Relaxed structures: MoB

Films of MoB with (100) faces were cut to different thicknesses. Each has the bulk's composition, and bare surfaces. The in-plane lattice was held at the bulk's, and all atoms relaxed.

The (100) surface of MoB (Cmcm), 4.7 Å film, relaxed in r2SCAN:
12
Lattice="8.4957 0 0 0 3.0828 0 0 0 16.1305" pbc="T T F"
Mo 5.477 0.771 6.626
B 8.052 0.771 6.569
B 0.444 2.312 6.569
Mo 3.019 2.312 6.626
Mo 1.255 0.771 8.065
B 3.727 0.771 8.065
B 4.769 2.312 8.065
Mo 7.241 2.312 8.065
Mo 5.477 0.771 9.504
Mo 3.019 2.312 9.504
B 8.052 0.771 9.562
B 0.444 2.312 9.562

The (100) surface of MoB (Cmcm), 4.7 Å film, relaxed in PBEsol:
12
Lattice="8.461 0 0 0 3.0695 0 0 0 16.1305" pbc="T T F"
Mo 5.459 0.767 6.633
B 8.012 0.767 6.575
B 0.449 2.302 6.575
Mo 3.002 2.302 6.633
Mo 1.249 0.767 8.065
B 3.71 0.767 8.065
B 4.751 2.302 8.065
Mo 7.212 2.302 8.065
Mo 5.459 0.767 9.498
Mo 3.002 2.302 9.498
B 8.012 0.767 9.556
B 0.449 2.302 9.556

The (100) surface of MoB (Cmcm), 6.3 Å film, relaxed in r2SCAN:
16
Lattice="8.4957 0 0 0 3.0828 0 0 0 17.6958" pbc="T T F"
B 8.051 0.771 6.513
B 0.444 2.312 6.513
Mo 5.49 0.771 6.646
Mo 3.006 2.312 6.646
Mo 1.236 0.771 8.026
Mo 7.26 2.312 8.026
B 3.728 0.771 8.056
B 4.767 2.312 8.056
B 7.976 0.771 9.64
B 0.519 2.312 9.64
Mo 5.484 0.771 9.67
Mo 3.012 2.312 9.67
Mo 1.242 0.771 11.049
Mo 7.254 2.312 11.049
B 3.803 0.771 11.183
B 4.692 2.312 11.183

The (100) surface of MoB (Cmcm), 6.3 Å film, relaxed in PBEsol:
16
Lattice="8.461 0 0 0 3.0695 0 0 0 17.6958" pbc="T T F"
B 8.002 0.767 6.537
B 0.459 2.302 6.537
Mo 5.506 0.767 6.627
Mo 2.955 2.302 6.627
B 3.713 0.767 8.01
B 4.748 2.302 8.01
Mo 1.218 0.767 8.077
Mo 7.243 2.302 8.077
Mo 5.449 0.767 9.619
Mo 3.012 2.302 9.619
B 7.944 0.767 9.685
B 0.517 2.302 9.685
Mo 1.275 0.767 11.069
Mo 7.186 2.302 11.069
B 3.771 0.767 11.158
B 4.69 2.302 11.158

The (100) surface of MoB (Cmcm), 7.8 Å film, relaxed in r2SCAN:
20
Lattice="8.4957 0 0 0 3.0828 0 0 0 19.261" pbc="T T F"
B 8.053 0.771 6.523
B 0.443 2.312 6.523
Mo 5.524 0.771 6.62
Mo 2.972 2.312 6.62
B 3.727 0.771 8.006
B 4.769 2.312 8.006
Mo 1.235 0.771 8.058
Mo 7.261 2.312 8.058
Mo 5.457 0.771 9.631
B 7.994 0.771 9.631
B 0.502 2.312 9.631
Mo 3.039 2.312 9.631
Mo 1.235 0.771 11.203
Mo 7.261 2.312 11.203
B 3.727 0.771 11.255
B 4.769 2.312 11.255
Mo 5.524 0.771 12.641
Mo 2.972 2.312 12.641
B 8.053 0.771 12.739
B 0.443 2.312 12.739

The (100) surface of MoB (Cmcm), 7.8 Å film, relaxed in PBEsol:
20
Lattice="8.461 0 0 0 3.0695 0 0 0 19.261" pbc="T T F"
B 8.011 0.767 6.539
B 0.45 2.302 6.539
Mo 5.505 0.767 6.633
Mo 2.956 2.302 6.633
B 3.71 0.767 8.015
B 4.751 2.302 8.015
Mo 1.231 0.767 8.066
Mo 7.23 2.302 8.066
Mo 5.437 0.767 9.631
B 7.959 0.767 9.631
B 0.502 2.302 9.631
Mo 3.024 2.302 9.631
Mo 1.231 0.767 11.195
B 3.71 0.767 11.246
B 4.751 2.302 11.246
Mo 7.23 2.302 11.195
Mo 5.505 0.767 12.628
Mo 2.956 2.302 12.628
B 8.011 0.767 12.722
B 0.45 2.302 12.722

The (100) surface of MoB (Cmcm), 9.4 Å film, relaxed in r2SCAN:
24
Lattice="8.4957 0 0 0 3.0828 0 0 0 20.8263" pbc="T T F"
B 8.055 0.771 6.511
B 0.44 2.312 6.511
Mo 5.522 0.771 6.628
Mo 2.973 2.312 6.628
Mo 1.24 0.771 8.037
B 3.73 0.771 8.017
B 4.765 2.312 8.017
Mo 7.256 2.312 8.037
Mo 5.47 0.771 9.634
B 7.983 0.771 9.617
B 0.513 2.312 9.617
Mo 3.025 2.312 9.634
Mo 1.223 0.771 11.192
B 3.735 0.771 11.21
B 4.761 2.312 11.21
Mo 7.273 2.312 11.192
Mo 5.487 0.771 12.789
B 7.978 0.771 12.809
B 0.517 2.312 12.809
Mo 3.008 2.312 12.789
Mo 1.275 0.771 14.199
Mo 7.221 2.312 14.199
B 3.808 0.771 14.315
B 4.688 2.312 14.315

The (100) surface of MoB (Cmcm), 9.4 Å film, relaxed in PBEsol:
24
Lattice="8.461 0 0 0 3.0695 0 0 0 20.8263" pbc="T T F"
B 8.012 0.767 6.534
B 0.449 2.302 6.534
Mo 5.504 0.767 6.641
Mo 2.957 2.302 6.641
B 3.713 0.767 8.026
B 4.749 2.302 8.026
Mo 1.232 0.767 8.054
Mo 7.229 2.302 8.054
Mo 5.451 0.767 9.633
B 7.948 0.767 9.627
B 0.513 2.302 9.627
Mo 3.01 2.302 9.633
Mo 1.22 0.767 11.194
B 3.717 0.767 11.199
B 4.744 2.302 11.199
Mo 7.241 2.302 11.194
Mo 5.463 0.767 12.772
B 7.943 0.767 12.8
B 0.518 2.302 12.8
Mo 2.998 2.302 12.772
Mo 1.274 0.767 14.185
Mo 7.187 2.302 14.185
B 3.782 0.767 14.292
B 4.679 2.302 14.292
